Relaxed structures: Ti8CN3

One point defect at a time was put into Ti8CN3: N vacancy (site 2 of 2); Ti vacancy (site 1 of 4); Ti vacancy (site 3 of 4). The perfect cell has 24 atoms. Its lattice was held, and the atoms relaxed.

A neutral N vacancy (site 2 of 2) in Ti8CN3 (P-4m2), 24-atom cell, relaxed in r2SCAN (VASP):
{"group": "I-42m", "cell": {"a": 5.881, "c": 17.783}, "sites": [["C", "4d", 0, 0.5, 0.25], ["N", "2a", 0, 0, 0], ["N", "8i", 0.2499, 0.2499, 0.3756], ["Ti", "4e", 0, 0, 0.1153], ["Ti", "4e", 0, 0, 0.3799], ["Ti", "8h", 0, 0.5, 0.1315], ["Ti", "8i", 0.2429, 0.2429, 0.7589], ["Ti", "8i", 0.2491, 0.2491, 0.9922]]}

A neutral N vacancy (site 2 of 2) in Ti8CN3 (P-4m2), 24-atom cell, relaxed in PBEsol (VASP):
{"group": "I-42m", "cell": {"a": 5.842, "c": 17.603}, "sites": [["C", "4d", 0, 0.5, 0.25], ["N", "2a", 0, 0, 0], ["N", "8i", 0.2499, 0.2499, 0.3757], ["Ti", "4e", 0, 0, 0.1153], ["Ti", "4e", 0, 0, 0.3797], ["Ti", "8h", 0, 0.5, 0.1315], ["Ti", "8i", 0.2426, 0.2426, 0.7591], ["Ti", "8i", 0.2487, 0.2487, 0.9922]]}

A neutral Ti vacancy (site 1 of 4) in Ti8CN3 (P-4m2), 24-atom cell, relaxed in r2SCAN (VASP):
23
Lattice="4.1582 4.1582 0 4.1582 -4.1582 0 -4.1582 0 -8.8917" pbc="T T T"
C 0 0.009 -8.88
C 0 4.149 -8.88
Ti 0 2.079 -8.754
Ti 0 -2.079 -8.718
Ti 0 -0.001 -6.775
Ti 4.158 0.001 -6.775
N 0 -2.079 -6.655
N 0 2.079 -6.739
Ti 2.148 -2.079 -6.427
Ti 2.01 2.079 -6.427
Ti 0 -2.079 -4.606
N 2.056 -2.079 -4.421
N 2.102 2.079 -4.421
Ti 2.079 0 -4.328
Ti 6.237 0 -4.328
Ti 2.168 -2.079 -2.418
Ti 1.99 2.079 -2.418
N 2.079 0 -2.262
N 6.237 0 -2.262
Ti 0 -0.147 -2.069
Ti 4.158 0.147 -2.069
Ti 2.079 0 -0.177
Ti 6.237 0 -0.177

A neutral Ti vacancy (site 1 of 4) in Ti8CN3 (P-4m2), 24-atom cell, relaxed in PBEsol (VASP):
23
Lattice="4.1309 4.1309 0 4.1309 -4.1309 0 -4.1309 0 -8.8015" pbc="T T T"
C 0 0.009 -8.789
C 0 4.122 -8.789
Ti 0 2.065 -8.669
Ti 0 -2.065 -8.628
Ti 0 0.003 -6.707
Ti 4.131 -0.003 -6.707
N 0 2.065 -6.666
N 0 -2.065 -6.585
Ti 2.127 -2.065 -6.366
Ti 2.004 2.065 -6.366
Ti 0 -2.065 -4.556
N 2.055 -2.065 -4.379
N 2.075 2.065 -4.379
Ti 2.065 0 -4.279
Ti 6.196 0 -4.279
Ti 2.168 -2.065 -2.396
Ti 1.963 2.065 -2.396
N 2.065 0 -2.232
N 6.196 0 -2.232
Ti 0 -0.145 -2.056
Ti 4.131 0.145 -2.056
Ti 2.065 0 -0.175
Ti 6.196 0 -0.175

A neutral Ti vacancy (site 3 of 4) in Ti8CN3 (P-4m2), 24-atom cell, relaxed in r2SCAN (VASP):
23
Lattice="4.1582 4.1582 0 4.1582 -4.1582 0 -4.1582 0 -8.8917" pbc="T T T"
Ti 0 -2.079 -8.702
Ti 4.158 -0.078 -6.878
Ti 0 0.078 -6.878
N 0 -2.079 -6.675
Ti 2.087 -2.079 -6.515
N 0 2.079 -6.537
Ti 2.071 2.079 -6.515
Ti 0 -2.079 -4.637
N 2.063 -2.079 -4.452
Ti 0 2.079 -4.514
N 2.095 2.079 -4.452
Ti 2.079 0 -4.275
Ti 6.237 0 -4.275
Ti 1.962 -2.079 -2.406
Ti 2.197 2.079 -2.406
N 2.079 0 -2.2
N 6.237 0 -2.2
Ti 4.158 -0.175 -2.096
Ti 0 0.175 -2.096
Ti 2.079 0 -0.139
Ti 6.237 0 -0.139
C 0 -0.001 -0.046
C 4.158 0.001 -0.046

A neutral Ti vacancy (site 3 of 4) in Ti8CN3 (P-4m2), 24-atom cell, relaxed in PBEsol (VASP):
23
Lattice="4.1309 4.1309 0 4.1309 -4.1309 0 -4.1309 0 -8.8015" pbc="T T T"
Ti 0 -2.065 -8.625
Ti 4.131 -0.071 -6.799
Ti 0 0.071 -6.799
N 0 -2.065 -6.614
N 0 2.065 -6.482
Ti 2.075 -2.065 -6.445
Ti 2.056 2.065 -6.445
Ti 0 -2.065 -4.587
Ti 0 2.065 -4.476
N 2.056 -2.065 -4.406
N 2.075 2.065 -4.406
Ti 2.065 0 -4.233
Ti 6.196 0 -4.233
Ti 1.96 -2.065 -2.376
Ti 2.17 2.065 -2.376
N 2.065 0 -2.182
N 6.196 0 -2.182
Ti 4.131 -0.142 -2.077
Ti 0 0.142 -2.077
Ti 2.065 0 -0.14
Ti 6.196 0 -0.14
C 0 -0.014 -0.04
C 4.131 0.014 -0.04
